Mg2Zn3S2O3 (P1)

Mg2Zn3S2O3 was built from Mg2Zn3O5 (C2; itself made from ZnO by substitution) by replacing 40% of the O by S in an ordered pattern.

Our DFT code relaxed the cell in HSE06, with our DFT code's soft PAW datasets, plane waves to 420 eV, Gaussian smearing of 0.02 eV, and energies, forces and stresses corrected to twice the k-points along each axis by r2SCAN's change. A copy was also relaxed with r2SCAN (our DFT code).

Computing times, on virtual CPUs of a shared AMD EPYC server
Method | k-points | One run
HSE06 (our DFT code) | 4×4×3 | 98 s on 1 CPU
r2SCAN (our DFT code) | 7×7×6 | 3.2 min on 1 CPU
r2SCAN+D3(BJ)-ATM (our DFT code) | 7×7×6 | 91 s on 1 CPU
r2SCANh (our DFT code) | 4×4×3 | 72 s on 2 CPUs
One run is the wall time to compute the 10-atom cell from scratch, at fixed geometry with those k-points, plus any analysis of its bands, orbitals and charges, which differs between methods. Semilocal runs correct the energies, forces and stresses of HSE06 (our DFT code) and r2SCANh (our DFT code) for a coarse k-mesh, and a single run's time leaves them out.

The formation energy's elemental references include the S8 molecule. The HSE06 k-mesh is coarse, which can put its gap about 0.05 eV off.

{"space_group": "P1 (No. 1)", "abc_angstrom": [4.965, 5.971, 6.031], "angles": [79.96, 65.71, 66.13], "sites": [["S", "1a", 0.3576, 0.3853, 0.8025], ["O", "1a", 0.938, 0.0094, 0.0138], ["O", "1a", 0.5472, 0.6005, 0.1958], ["O", "1a", 0.1644, 0.1919, 0.381], ["S", "1a", 0.7637, 0.8049, 0.5808], ["Mg", "1a", 0.3522, 0.7342, 0.9512], ["Mg", "1a", 0.938, 0.2948, 0.147], ["Zn", "1a", 0.5817, 0.9059, 0.2666], ["Zn", "1a", 0.2306, 0.4732, 0.4619], ["Zn", "1a", 0.8764, 0.0999, 0.6994]]}

Method | Band gap (eV) | Formation energy (eV/atom) | Volume per atom (Å³) | Bulk modulus (GPa)
HSE06 | 2.96 | −1.614 | 14.90 | 102
r2SCAN | 2.24 | −1.707 | 14.78 | 104

In HSE06 the gap is direct. Local-orbital PBEsol in the program CP2K has no result, as its relaxation didn't settle in 14 steps.

At 0 K, PBEsol in our DFT code finds no imaginary vibration at the zone centre. Its HSE06 energy of mixing from Mg2Zn3O5 and Mg2Zn3S5 in the C2 structure is +66 meV/atom.